Ga4AlP2BiSb2 (Cm)

Ga4AlP2BiSb2 was built from Ga4AlP2Sb3 (Cm; itself made from GaSb by substitution) by replacing 33.3% of the Sb by Bi in an ordered pattern.

The geometry is from r2SCAN (our DFT code, 500 eV cutoff) under symmetry constraints. Values from the hybrid HSE06 (our DFT code) and PBEsol (our DFT code) follow a separate relaxation.

Computing times, on virtual CPUs of a shared AMD EPYC server
Method | k-points | One run
r2SCAN (our DFT code) | 8×8×8 | 3.1 min on 2 CPUs
PBEsol (our DFT code) | 8×8×8 | 1.8 min on 2 CPUs
TPSS (VASP) | 8×8×8 | not given
MS-B86bl (VASP) | 8×8×8 | not given
HSE06 (our DFT code) | 8×8×8 | 92 s on 16 CPUs
HSE12s (our DFT code) | 8×8×8 | 1.7 min on 16 CPUs
One run is the wall time to compute the 10-atom cell from scratch, at fixed geometry with those k-points, plus any analysis of its bands, orbitals and charges, which differs between methods.

Spin-orbit coupling is left out of the properties listed below, though the crystal holds Bi and Sb. The formation energy's elemental references include orthorhombic P.

data_Ga4AlP2BiSb2
_symmetry_space_group_name_H-M 'Cm'
_symmetry_Int_Tables_number 8
_cell_length_a 13.777
_cell_length_b 4.172
_cell_length_c 10.241
_cell_angle_alpha 90
_cell_angle_beta 119.48
_cell_angle_gamma 90
loop_
_atom_site_label
_atom_site_fract_x
_atom_site_fract_y
_atom_site_fract_z
Al1 0.598 0 0.4275
P1 0.4045 0 0.3577
P2 0.1938 0 0.5463
Ga1 0.0036 0 0.9926
Ga2 0.821 0 0.2222
Ga3 0.3788 0 0.5736
Ga4 0.1996 0 0.7829
Bi1 0.6086 0 0.1678
Sb1 0.9912 0 0.7295
Sb2 0.8009 0 0.9499

Property | Method and value
Band gap (eV) | r2SCAN gives 0.47, HSE06 gives 0.75, PBEsol gives 0.09
Formation energy (eV/atom) | r2SCAN gives −0.273, HSE06 gives −0.280, PBEsol gives −0.166
Volume per atom (Å³) | r2SCAN gives 25.62, HSE06 gives 25.67, PBEsol gives 25.38
Harmonic-mean electron mass (m_e) | HSE06 gives 0.062

In r2SCAN the gap is direct; the valence edge is mainly Bi p, Sb p and Ga p.

At 0 K, r2SCAN finds no imaginary vibration at the zone centre. Its r2SCAN energy of mixing from Ga4AlP2Sb3 and Ga4AlP2Bi3 in the Cm structure is +4 meV/atom.